Relaxed structures: CdZn3Te4

In CdZn3Te4, one Cd atom in 4 was replaced by Al, Ga or In. All runs used one cell of 32 atoms, in which the atoms and the lattice relaxed.

Al substituting for Cd in CdZn3Te4 (R3m), 1 in 4, relaxed in r2SCAN:
{"group": "R3m", "cell": {"a": 8.796, "c": 43.199}, "sites": [["Al", "3a", 0, 0, 0.875], ["Cd", "9b", 0.0038, 0.5019, 0.877], ["Te", "3a", 0, 0, 0.1826], ["Te", "3a", 0, 0, 0.4373], ["Te", "3a", 0, 0, 0.6891], ["Te", "3a", 0, 0, 0.9378], ["Te", "9b", 0, 0.5, 0.4361], ["Te", "9b", 0.001, 0.5005, 0.6886], ["Te", "9b", 0.167, 0.334, 0.2751], ["Te", "9b", 0.1727, 0.3455, 0.5178], ["Zn", "3a", 0, 0, 0.1211], ["Zn", "3a", 0, 0, 0.375], ["Zn", "3a", 0, 0, 0.6281], ["Zn", "9b", 0.0001, 0.5001, 0.6273], ["Zn", "9b", 0.1669, 0.3339, 0.7078], ["Zn", "9b", 0.1678, 0.3357, 0.455]]}

Al substituting for Cd in CdZn3Te4 (R3m), 1 in 4, relaxed in PBEsol:
{"group": "R3m", "cell": {"a": 8.726, "c": 42.824}, "sites": [["Al", "3a", 0, 0, 0.8751], ["Cd", "9b", 0.0039, 0.502, 0.8771], ["Te", "3a", 0, 0, 0.1827], ["Te", "3a", 0, 0, 0.4372], ["Te", "3a", 0, 0, 0.6891], ["Te", "3a", 0, 0, 0.9381], ["Te", "9b", 0.0009, 0.5004, 0.6886], ["Te", "9b", 0.1667, 0.3333, 0.7694], ["Te", "9b", 0.167, 0.3341, 0.2751], ["Te", "9b", 0.1719, 0.3439, 0.5178], ["Zn", "3a", 0, 0, 0.1212], ["Zn", "3a", 0, 0, 0.3749], ["Zn", "3a", 0, 0, 0.628], ["Zn", "9b", 0.1667, 0.3334, 0.9606], ["Zn", "9b", 0.1669, 0.3338, 0.7078], ["Zn", "9b", 0.1679, 0.3357, 0.455]]}

Ga substituting for Cd in CdZn3Te4 (R3m), 1 in 4, relaxed in r2SCAN:
{"group": "R3m", "cell": {"a": 8.765, "c": 43.486}, "sites": [["Cd", "9b", 0.0006, 0.5003, 0.8764], ["Ga", "3a", 0, 0, 0.8756], ["Te", "3a", 0, 0, 0.1829], ["Te", "3a", 0, 0, 0.4362], ["Te", "3a", 0, 0, 0.6886], ["Te", "3a", 0, 0, 0.9411], ["Te", "9b", 0.0001, 0.5001, 0.9413], ["Te", "9b", 0.0002, 0.5001, 0.436], ["Te", "9b", 0.1668, 0.3335, 0.022], ["Te", "9b", 0.1696, 0.3392, 0.5166], ["Zn", "3a", 0, 0, 0.122], ["Zn", "3a", 0, 0, 0.3752], ["Zn", "3a", 0, 0, 0.6276], ["Zn", "9b", 0, 0.5, 0.1221], ["Zn", "9b", 0.001, 0.5005, 0.6278], ["Zn", "9b", 0.1668, 0.3335, 0.7082]]}

Ga substituting for Cd in CdZn3Te4 (R3m), 1 in 4, relaxed in PBEsol:
{"group": "R3m", "cell": {"a": 8.696, "c": 43.092}, "sites": [["Cd", "9b", 0.1671, 0.3342, 0.9568], ["Ga", "3a", 0, 0, 0.6244], ["Te", "3a", 0, 0, 0.0637], ["Te", "3a", 0, 0, 0.317], ["Te", "3a", 0, 0, 0.5592], ["Te", "3a", 0, 0, 0.8114], ["Te", "9b", 0.0001, 0.5001, 0.8114], ["Te", "9b", 0.0053, 0.5027, 0.3166], ["Te", "9b", 0.1667, 0.3334, 0.8921], ["Te", "9b", 0.1667, 0.3335, 0.3973], ["Zn", "3a", 0, 0, 0.1248], ["Zn", "3a", 0, 0, 0.378], ["Zn", "3a", 0, 0, 0.8724], ["Zn", "9b", 0.0001, 0.5001, 0.3779], ["Zn", "9b", 0.0003, 0.5002, 0.1252], ["Zn", "9b", 0.167, 0.3341, 0.2057]]}

In substituting for Cd in CdZn3Te4 (R3m), 1 in 4, relaxed in r2SCAN:
{"group": "R3m", "cell": {"a": 8.788, "c": 43.787}, "sites": [["Cd", "9b", 0.1673, 0.3347, 0.9569], ["In", "3a", 0, 0, 0.6227], ["Te", "3a", 0, 0, 0.0646], ["Te", "3a", 0, 0, 0.3172], ["Te", "3a", 0, 0, 0.5547], ["Te", "3a", 0, 0, 0.8116], ["Te", "9b", 0.0001, 0.5001, 0.0644], ["Te", "9b", 0.0015, 0.5008, 0.811], ["Te", "9b", 0.1668, 0.3336, 0.8922], ["Te", "9b", 0.1693, 0.3387, 0.6515], ["Zn", "3a", 0, 0, 0.1247], ["Zn", "3a", 0, 0, 0.3781], ["Zn", "3a", 0, 0, 0.8723], ["Zn", "9b", 0.0002, 0.5001, 0.1252], ["Zn", "9b", 0.0032, 0.5016, 0.8714], ["Zn", "9b", 0.1672, 0.3344, 0.7122]]}

In substituting for Cd in CdZn3Te4 (R3m), 1 in 4, relaxed in PBEsol:
{"group": "R3m", "cell": {"a": 8.744, "c": 43.123}, "sites": [["Cd", "9b", 0.1686, 0.3372, 0.9562], ["In", "3a", 0, 0, 0.6242], ["Te", "3a", 0, 0, 0.0644], ["Te", "3a", 0, 0, 0.317], ["Te", "3a", 0, 0, 0.5569], ["Te", "3a", 0, 0, 0.8112], ["Te", "9b", 0.0001, 0.5, 0.811], ["Te", "9b", 0.0002, 0.5001, 0.064], ["Te", "9b", 0.1667, 0.3334, 0.8917], ["Te", "9b", 0.1708, 0.3415, 0.6509], ["Zn", "3a", 0, 0, 0.1253], ["Zn", "3a", 0, 0, 0.3784], ["Zn", "3a", 0, 0, 0.8722], ["Zn", "9b", 0.0001, 0.5, 0.1253], ["Zn", "9b", 0.0021, 0.501, 0.8719], ["Zn", "9b", 0.1669, 0.3339, 0.7124]]}
